Computed properties of LaAlHfO5 (C2/c)

This crystal was derived from LaAlGeO5 (C2/c) by replacing Ge by Si, then replacing Si by Hf.

r2SCAN: meta-GGA DFT (VASP), gave the structure
HSE06: hybrid DFT (Quantum ESPRESSO), at the r2SCAN geometry
PBEsol: plane-wave DFT (VASP), relaxed for itself

Computing times, on virtual CPUs of a shared Intel Xeon server
Method | k-points | One run
r2SCAN (VASP) | 5×5×4 | not given
PBEsol (VASP) | 5×5×4 | not given
LAK (VASP) | 5×5×4 | not given
TASK (VASP) | 5×5×4 | not given
HSE06 (Quantum ESPRESSO) | 3×3×2 | 21 min on 16 CPUs
DD-r2SCANH (VASP) | 3×3×2 | not given
HSE06+BSE (VASP) | 4×4×4 | not given
One run is the wall time to compute the 16-atom cell from scratch, at fixed geometry with those k-points, plus any analysis of its bands, orbitals and charges, which differs between methods. One run of DD-r2SCANH (VASP) leaves out the run for its permittivity. The time of a method with +BSE in its name includes its semilocal bands and screening, but not the run whose gap it borrows.

The cell's proportions changed by 32% as it relaxed. Optical values are for the mean permittivity over polarisations, from direct transitions, broadened by 0.1 eV or more, and lack excitons, local fields and phonons. They have a k-mesh of their own (8×8×6), which can leave them a few per cent off. For HSE06 they come from the transitions of r2SCAN, all moved by the difference between the direct gaps, which can jump by a few tenths of an eV where that gap changes its k-point or its bands. The onset of absorption is not the band gap. In tests on known crystals, it was typically 23% too low in PBEsol and 8% too low in r2SCAN, but 9% too high with the hybrid HSE06. In tests on transparent crystals, the index at 589 nm was typically 11% too high in PBEsol and 6% too high in r2SCAN, and 3 or 4% off with the hybrid HSE06.

The crystal is monoclinic (C2/c). Its primitive cell in extended XYZ format, in Å:
16
Lattice="3.6854 -4.096 -0.3631 3.6854 4.096 -0.3631 -3.4556 0 7.2845" pbc="T T T"
O 1.094 -4.061 5.1
O 2.821 4.061 1.458
O 4.242 -2.37 0.024
O -0.327 2.37 6.534
O 1.401 -2.37 2.892
O 2.514 2.37 3.666
O 3.965 -0.675 2.312
O -0.05 0.675 4.247
O 1.678 -0.675 0.604
O 2.237 0.675 5.954
Al -1.728 0 3.642
Al 0 0 0
Hf 1.094 1.992 5.1
Hf 2.821 -1.992 1.458
La 1.094 -1.499 5.1
La 2.821 1.499 1.458

At 0 K, the machine-learned potential MACE-MPA-0 finds a vibration that is very soft or unstable.

Property | r2SCAN | HSE06 | PBEsol
Band gap (eV) | 4.13 | 5.09 | 3.63
Formation energy (eV/atom) | −3.605 | n/a | −3.369
Volume per atom (Å³) | 13.10 | n/a | 12.99
Onset of strong absorption (10 per μm), in eV | 5.41 | 6.30 | 4.89
Reflectance at 589 nm (%) | 11.2 | 10.1 | 13.1
Refractive index at 589 nm | 2.01 | 1.93 | 2.14

In r2SCAN the gap is indirect; the valence edge is mainly O p. Excitons were added by the Bethe-Salpeter equation (HSE06+BSE, in VASP), on PBEsol bands moved rigidly to the gap of HSE06. The equation's k-mesh and limited bands can put its refractive index 5% off, or 10% near the absorption edge. HSE06's gap is often 1 to 3 eV too narrow in a wide-gap crystal, and about 1 eV in a thin film, which puts the excitons too low by as much, and an index up to 15% too high. In HSE06+BSE, the mean refractive index at 589 nm is 2.03.